Tetragonal Mg2MnAs2O9 from first principles

The starting structure is that of Zn2VP2O9 (I4cm), with V replaced by Mn, Zn replaced by Mg, and P replaced by As.

Method
VASP relaxed the atoms and the lattice in PBE+U, with PBE PAW potentials (O, Mg, Mn_pv, As), a 520 eV cutoff, Gaussian smearing of 0.05 eV, U = 3.9 eV on Mn d and 4×4×4 k-points along the computed cell's own vectors. r2SCAN was run once at that geometry, with no U, from the same starting spins. The spins are collinear and spin–orbit coupling is left out, so no moment has an orbital part. An atom's moment is the part within a sphere round it, so the atoms' moments needn't add up to the cell's. In a test, such moments on V to Ni lay typically 0.2 to 0.4 μB from measured ordered moments. In a test, a search of spin orders like the one below ended with antiparallel spins for three in four known antiferromagnets, and with parallel ones for seven in eight ferromagnets.

Computing times, on virtual CPUs of a shared server
Method | k-points | Work | Runs | Total CPU time
PBE+U (VASP) | 4×4×4 | 1 cell of 28 atoms, relaxed | 4 | 79 min
r2SCAN (VASP) | 4×4×4 | 1 cell of 28 atoms, fixed geometry | 1 | 63 min
A total includes any relaxation, mostly from another method's geometry, and further runs for band edges, spin states, other properties or references, whose cells and meshes can differ.

A machine-learned potential finds that the relaxed structure, once disturbed, distorts and gains about 21 meV per atom or more. The PBE+U formation energy is against the pure elements, each relaxed by the same method but with no U on Mn. It includes the fitted corrections of Wang et al. (2021) that the Materials Project uses: −0.687 eV for each O and −1.668 eV for each Mn. In a test on known compounds, such values lay typically 0.05 eV per atom from measured enthalpies, and over 0.18 in one case of ten. It doesn't show whether the crystal is stable against other compounds.

Structure
The crystal is tetragonal (I4cm). Its 28-atom cell in extended XYZ format, in Å:
28
Lattice="-4.5598 4.5598 4.9058 4.5598 -4.5598 4.9058 4.5598 4.5598 -4.9058" pbc="T T T"
O 0 0 0.447
O -0.909 3.651 2.611
O 2.93 3.463 3.376
O 1.097 1.63 3.376
O 2.93 5.657 -1.53
O 0 0 5.352
O 3.463 2.93 -1.53
O 3.219 1.34 5.355
O 5.469 -0.909 2.611
O -2.93 5.657 3.376
O -1.34 3.219 5.355
O 3.463 -2.93 3.376
O 1.63 -1.097 3.376
O 0.909 5.469 2.611
O 5.657 2.93 3.376
O 3.651 0.909 2.611
O 1.34 3.219 0.449
O 5.9 1.34 0.449
Mg -1.08 5.64 2.323
Mg 3.48 -1.08 2.323
Mg 5.64 1.08 2.323
Mg 1.08 3.48 2.323
Mn 0 0 3.69
Mn 0 0 8.596
As 6.325 1.765 -1.092
As 2.794 1.765 3.813
As 1.765 2.794 -1.092
As -1.765 2.794 3.813

Spin moments in μB, in the same order of atoms:
PBE+U: 0.20 0.00 −0.02 −0.02 −0.02 0.20 −0.02 0.00 0.00 −0.02 0.00 −0.02 −0.02 0.00 −0.02 0.00 0.00 0.00 0.00 0.00 0.00 0.00 2.72 2.72 0.01 0.01 0.01 0.01
r2SCAN: 0.34 0.00 −0.01 −0.01 −0.01 0.34 −0.01 0.01 0.00 −0.01 0.01 −0.01 −0.01 0.00 −0.01 0.00 0.01 0.01 0.00 0.00 0.00 0.00 2.49 2.49 0.01 0.01 0.01 0.01

Results
Net spin moment of the 28-atom cell: PBE+U gives 6.00 μB, r2SCAN gives 6.00 μB
Formation energy: PBE+U gives −2.056 eV/atom
Volume: PBE+U gives 14.57 Å³ per atom

In PBE+U the state given has parallel spins, and a gap at the computed k-points. Its spins started with sizes of 5 μB on Mn. The crystal was first relaxed from a start with parallel spins, and one other pattern of signs was then tried at that geometry. The first state is the one given. The other had antiparallel spins that cancel, and lay 6 meV per atom of Mn above it. So small a difference leaves the true order open. The relaxation kept the symmetry of the atoms and their starting spins. Any distortions of under 0.02 Å were then averaged out.